Relaxed structures: In3GaO6

In In3GaO6, one In atom in 12 (site 3 of 3) was replaced by Sn, W or Pb. All runs used one cell of 40 atoms, in which the atoms and the lattice relaxed.

Sn substituting for In (site 3 of 3) in In3GaO6 (R3), 1 in 12, relaxed in PBEsol (Quantum ESPRESSO):
{"group": "R3", "cell": {"a": 10.789, "c": 14.211}, "sites": [["Ga", "3a", 0, 0, 0.8567], ["Ga", "9b", 0.1649, 0.8315, 0.1854], ["In", "3a", 0, 0, 0.1435], ["In", "3a", 0, 0, 0.3592], ["In", "9b", 0.1665, 0.8328, 0.4745], ["In", "9b", 0.1675, 0.3352, 0.9711], ["In", "9b", 0.1682, 0.3369, 0.692], ["O", "9b", 0.0026, 0.3584, 0.755], ["O", "9b", 0.0041, 0.1788, 0.584], ["O", "9b", 0.0042, 0.8614, 0.751], ["O", "9b", 0.0079, 0.6869, 0.5813], ["O", "9b", 0.0166, 0.1629, 0.2497], ["O", "9b", 0.0231, 0.8313, 0.0869], ["O", "9b", 0.1693, 0.6919, 0.0871], ["O", "9b", 0.1735, 0.0198, 0.9146], ["Sn", "3a", 0, 0, 0.6429]]}

W substituting for In (site 3 of 3) in In3GaO6 (R3), 1 in 12, spin-polarized, relaxed in PBEsol (Quantum ESPRESSO) (doubtful):
{"group": "R3", "cell": {"a": 10.797, "c": 14.182}, "sites": [["Ga", "3a", 0, 0, 0.8585], ["Ga", "9b", 0.1647, 0.83, 0.1859], ["In", "3a", 0, 0, 0.1445], ["In", "3a", 0, 0, 0.3606], ["In", "9b", 0.1663, 0.8325, 0.4736], ["In", "9b", 0.1673, 0.3357, 0.9711], ["In", "9b", 0.1684, 0.8308, 0.6919], ["O", "9b", 0.0021, 0.1682, 0.5844], ["O", "9b", 0.0026, 0.3577, 0.7554], ["O", "9b", 0.0037, 0.8633, 0.7487], ["O", "9b", 0.0096, 0.6869, 0.5807], ["O", "9b", 0.0183, 0.1644, 0.2505], ["O", "9b", 0.0238, 0.832, 0.087], ["O", "9b", 0.1687, 0.6922, 0.0867], ["O", "9b", 0.1738, 0.0196, 0.9138], ["W", "3a", 0, 0, 0.6467]]}

Pb substituting for In (site 3 of 3) in In3GaO6 (R3), 1 in 12, spin-polarized, relaxed in PBEsol (Quantum ESPRESSO):
{"group": "R3", "cell": {"a": 10.81, "c": 14.219}, "sites": [["Ga", "3a", 0, 0, 0.8538], ["Ga", "9b", 0.0038, 0.5025, 0.8515], ["In", "3a", 0, 0, 0.1424], ["In", "3a", 0, 0, 0.3583], ["In", "9b", 0.1666, 0.3339, 0.971], ["In", "9b", 0.1669, 0.335, 0.4748], ["In", "9b", 0.1681, 0.8315, 0.6919], ["O", "9b", 0.0037, 0.3593, 0.753], ["O", "9b", 0.0051, 0.6866, 0.5831], ["O", "9b", 0.0052, 0.199, 0.5824], ["O", "9b", 0.0066, 0.8588, 0.756], ["O", "9b", 0.0128, 0.1589, 0.2489], ["O", "9b", 0.0231, 0.8312, 0.0874], ["O", "9b", 0.1704, 0.6915, 0.0888], ["O", "9b", 0.1708, 0.0191, 0.9162], ["Pb", "3a", 0, 0, 0.6309]]}
